Relaxed structures: Al6P5As

Hydrostatic pressure was applied to Al6P5As. The atoms and the lattice relaxed at each pressure.

Al6P5As (P3m1), relaxed in r2SCAN (VASP):
{"group": "P3m1", "cell": {"a": 3.893, "c": 19.074}, "sites": [["Al", "1a", 0, 0, 0.5039], ["Al", "1a", 0, 0, 0.9992], ["Al", "1b", "1/3", "2/3", 0.1644], ["Al", "1b", "1/3", "2/3", 0.669], ["Al", "1c", "2/3", "1/3", 0.3293], ["Al", "1c", "2/3", "1/3", 0.8341], ["As", "1a", 0, 0, 0.3754], ["P", "1a", 0, 0, 0.875], ["P", "1b", "1/3", "2/3", 0.0401], ["P", "1b", "1/3", "2/3", 0.5446], ["P", "1c", "2/3", "1/3", 0.2052], ["P", "1c", "2/3", "1/3", 0.7098]]}

Al6P5As (P3m1), relaxed in PBEsol (GPAW):
{"group": "P3m1", "cell": {"a": 3.896, "c": 19.09}, "sites": [["Al", "1a", 0, 0, 0.5042], ["Al", "1a", 0, 0, 0.9992], ["Al", "1b", "1/3", "2/3", 0.1642], ["Al", "1b", "1/3", "2/3", 0.6691], ["Al", "1c", "2/3", "1/3", 0.3291], ["Al", "1c", "2/3", "1/3", 0.8341], ["As", "1a", 0, 0, 0.3756], ["P", "1a", 0, 0, 0.8749], ["P", "1b", "1/3", "2/3", 0.0399], ["P", "1b", "1/3", "2/3", 0.5448], ["P", "1c", "2/3", "1/3", 0.2049], ["P", "1c", "2/3", "1/3", 0.7099]]}

Al6P5As (P3m1), relaxed in BEEF-vdW (VASP):
{"group": "P3m1", "cell": {"a": 3.919, "c": 19.206}, "sites": [["Al", "1a", 0, 0, 0.5045], ["Al", "1a", 0, 0, 0.9991], ["Al", "1b", "1/3", "2/3", 0.164], ["Al", "1b", "1/3", "2/3", 0.6693], ["Al", "1c", "2/3", "1/3", 0.3287], ["Al", "1c", "2/3", "1/3", 0.8342], ["As", "1a", 0, 0, 0.3755], ["P", "1a", 0, 0, 0.8749], ["P", "1b", "1/3", "2/3", 0.0398], ["P", "1b", "1/3", "2/3", 0.5451], ["P", "1c", "2/3", "1/3", 0.2047], ["P", "1c", "2/3", "1/3", 0.7101]]}

Al6P5As (P3m1), relaxed in MS2 (VASP):
{"group": "P3m1", "cell": {"a": 3.89, "c": 19.062}, "sites": [["Al", "1a", 0, 0, 0.5041], ["Al", "1a", 0, 0, 0.9993], ["Al", "1b", "1/3", "2/3", 0.1643], ["Al", "1b", "1/3", "2/3", 0.669], ["Al", "1c", "2/3", "1/3", 0.329], ["Al", "1c", "2/3", "1/3", 0.8341], ["As", "1a", 0, 0, 0.3755], ["P", "1a", 0, 0, 0.875], ["P", "1b", "1/3", "2/3", 0.0401], ["P", "1b", "1/3", "2/3", 0.5448], ["P", "1c", "2/3", "1/3", 0.205], ["P", "1c", "2/3", "1/3", 0.7098]]}

Al6P5As (P3m1), at 0.5 GPa, relaxed in r2SCAN (VASP):
{"group": "P3m1", "cell": {"a": 3.886, "c": 19.039}, "sites": [["Al", "1a", 0, 0, 0.5039], ["Al", "1a", 0, 0, 0.9992], ["Al", "1b", "1/3", "2/3", 0.1644], ["Al", "1b", "1/3", "2/3", 0.669], ["Al", "1c", "2/3", "1/3", 0.3293], ["Al", "1c", "2/3", "1/3", 0.8341], ["As", "1a", 0, 0, 0.3755], ["P", "1a", 0, 0, 0.8749], ["P", "1b", "1/3", "2/3", 0.0401], ["P", "1b", "1/3", "2/3", 0.5446], ["P", "1c", "2/3", "1/3", 0.2051], ["P", "1c", "2/3", "1/3", 0.7098]]}

Al6P5As (P3m1), at 0.5 GPa, relaxed in PBEsol (GPAW):
{"group": "P3m1", "cell": {"a": 3.889, "c": 19.052}, "sites": [["Al", "1a", 0, 0, 0.5042], ["Al", "1a", 0, 0, 0.9992], ["Al", "1b", "1/3", "2/3", 0.1642], ["Al", "1b", "1/3", "2/3", 0.6691], ["Al", "1c", "2/3", "1/3", 0.3291], ["Al", "1c", "2/3", "1/3", 0.8341], ["As", "1a", 0, 0, 0.3756], ["P", "1a", 0, 0, 0.8749], ["P", "1b", "1/3", "2/3", 0.0399], ["P", "1b", "1/3", "2/3", 0.5448], ["P", "1c", "2/3", "1/3", 0.2049], ["P", "1c", "2/3", "1/3", 0.7099]]}

Al6P5As (P3m1), at 0.5 GPa, relaxed in BEEF-vdW (VASP):
{"group": "P3m1", "cell": {"a": 3.911, "c": 19.167}, "sites": [["Al", "1a", 0, 0, 0.5045], ["Al", "1a", 0, 0, 0.9991], ["Al", "1b", "1/3", "2/3", 0.164], ["Al", "1b", "1/3", "2/3", 0.6693], ["Al", "1c", "2/3", "1/3", 0.3287], ["Al", "1c", "2/3", "1/3", 0.8342], ["As", "1a", 0, 0, 0.3756], ["P", "1a", 0, 0, 0.8749], ["P", "1b", "1/3", "2/3", 0.0398], ["P", "1b", "1/3", "2/3", 0.5451], ["P", "1c", "2/3", "1/3", 0.2047], ["P", "1c", "2/3", "1/3", 0.7101]]}

Al6P5As (P3m1), at 1 GPa, relaxed in r2SCAN (VASP):
{"group": "P3m1", "cell": {"a": 3.879, "c": 19.004}, "sites": [["Al", "1a", 0, 0, 0.5039], ["Al", "1a", 0, 0, 0.9992], ["Al", "1b", "1/3", "2/3", 0.1644], ["Al", "1b", "1/3", "2/3", 0.669], ["Al", "1c", "2/3", "1/3", 0.3293], ["Al", "1c", "2/3", "1/3", 0.8341], ["As", "1a", 0, 0, 0.3755], ["P", "1a", 0, 0, 0.8749], ["P", "1b", "1/3", "2/3", 0.0401], ["P", "1b", "1/3", "2/3", 0.5446], ["P", "1c", "2/3", "1/3", 0.2051], ["P", "1c", "2/3", "1/3", 0.7098]]}

Al6P5As (P3m1), at 1 GPa, relaxed in PBEsol (GPAW):
{"group": "P3m1", "cell": {"a": 3.881, "c": 19.016}, "sites": [["Al", "1a", 0, 0, 0.5042], ["Al", "1a", 0, 0, 0.9992], ["Al", "1b", "1/3", "2/3", 0.1642], ["Al", "1b", "1/3", "2/3", 0.6691], ["Al", "1c", "2/3", "1/3", 0.3291], ["Al", "1c", "2/3", "1/3", 0.8341], ["As", "1a", 0, 0, 0.3757], ["P", "1a", 0, 0, 0.8749], ["P", "1b", "1/3", "2/3", 0.0399], ["P", "1b", "1/3", "2/3", 0.5448], ["P", "1c", "2/3", "1/3", 0.2049], ["P", "1c", "2/3", "1/3", 0.7099]]}

Al6P5As (P3m1), at 1 GPa, relaxed in BEEF-vdW (VASP):
{"group": "P3m1", "cell": {"a": 3.903, "c": 19.129}, "sites": [["Al", "1a", 0, 0, 0.5045], ["Al", "1a", 0, 0, 0.9991], ["Al", "1b", "1/3", "2/3", 0.164], ["Al", "1b", "1/3", "2/3", 0.6693], ["Al", "1c", "2/3", "1/3", 0.3287], ["Al", "1c", "2/3", "1/3", 0.8342], ["As", "1a", 0, 0, 0.3756], ["P", "1a", 0, 0, 0.8749], ["P", "1b", "1/3", "2/3", 0.0398], ["P", "1b", "1/3", "2/3", 0.5451], ["P", "1c", "2/3", "1/3", 0.2047], ["P", "1c", "2/3", "1/3", 0.71]]}

Al6P5As (P3m1), at 1.5 GPa, relaxed in r2SCAN (VASP):
{"group": "P3m1", "cell": {"a": 3.872, "c": 18.97}, "sites": [["Al", "1a", 0, 0, 0.5039], ["Al", "1a", 0, 0, 0.9992], ["Al", "1b", "1/3", "2/3", 0.1644], ["Al", "1b", "1/3", "2/3", 0.669], ["Al", "1c", "2/3", "1/3", 0.3293], ["Al", "1c", "2/3", "1/3", 0.8341], ["As", "1a", 0, 0, 0.3755], ["P", "1a", 0, 0, 0.8749], ["P", "1b", "1/3", "2/3", 0.0401], ["P", "1b", "1/3", "2/3", 0.5446], ["P", "1c", "2/3", "1/3", 0.2051], ["P", "1c", "2/3", "1/3", 0.7098]]}

Al6P5As (P3m1), at 1.5 GPa, relaxed in PBEsol (GPAW):
{"group": "P3m1", "cell": {"a": 3.874, "c": 18.981}, "sites": [["Al", "1a", 0, 0, 0.5042], ["Al", "1a", 0, 0, 0.9992], ["Al", "1b", "1/3", "2/3", 0.1642], ["Al", "1b", "1/3", "2/3", 0.6691], ["Al", "1c", "2/3", "1/3", 0.3291], ["Al", "1c", "2/3", "1/3", 0.8341], ["As", "1a", 0, 0, 0.3757], ["P", "1a", 0, 0, 0.8749], ["P", "1b", "1/3", "2/3", 0.0399], ["P", "1b", "1/3", "2/3", 0.5448], ["P", "1c", "2/3", "1/3", 0.2049], ["P", "1c", "2/3", "1/3", 0.7099]]}

Al6P5As (P3m1), at 1.5 GPa, relaxed in BEEF-vdW (VASP):
{"group": "P3m1", "cell": {"a": 3.895, "c": 19.092}, "sites": [["Al", "1a", 0, 0, 0.5045], ["Al", "1a", 0, 0, 0.9991], ["Al", "1b", "1/3", "2/3", 0.164], ["Al", "1b", "1/3", "2/3", 0.6693], ["Al", "1c", "2/3", "1/3", 0.3287], ["Al", "1c", "2/3", "1/3", 0.8342], ["As", "1a", 0, 0, 0.3756], ["P", "1a", 0, 0, 0.8749], ["P", "1b", "1/3", "2/3", 0.0398], ["P", "1b", "1/3", "2/3", 0.5451], ["P", "1c", "2/3", "1/3", 0.2047], ["P", "1c", "2/3", "1/3", 0.71]]}

Al6P5As (P3m1), at 1.5 GPa, relaxed in MS2 (VASP):
{"group": "P3m1", "cell": {"a": 3.869, "c": 18.96}, "sites": [["Al", "1a", 0, 0, 0.5042], ["Al", "1a", 0, 0, 0.9993], ["Al", "1b", "1/3", "2/3", 0.1643], ["Al", "1b", "1/3", "2/3", 0.669], ["Al", "1c", "2/3", "1/3", 0.329], ["Al", "1c", "2/3", "1/3", 0.8341], ["As", "1a", 0, 0, 0.3755], ["P", "1a", 0, 0, 0.875], ["P", "1b", "1/3", "2/3", 0.0401], ["P", "1b", "1/3", "2/3", 0.5447], ["P", "1c", "2/3", "1/3", 0.2049], ["P", "1c", "2/3", "1/3", 0.7098]]}
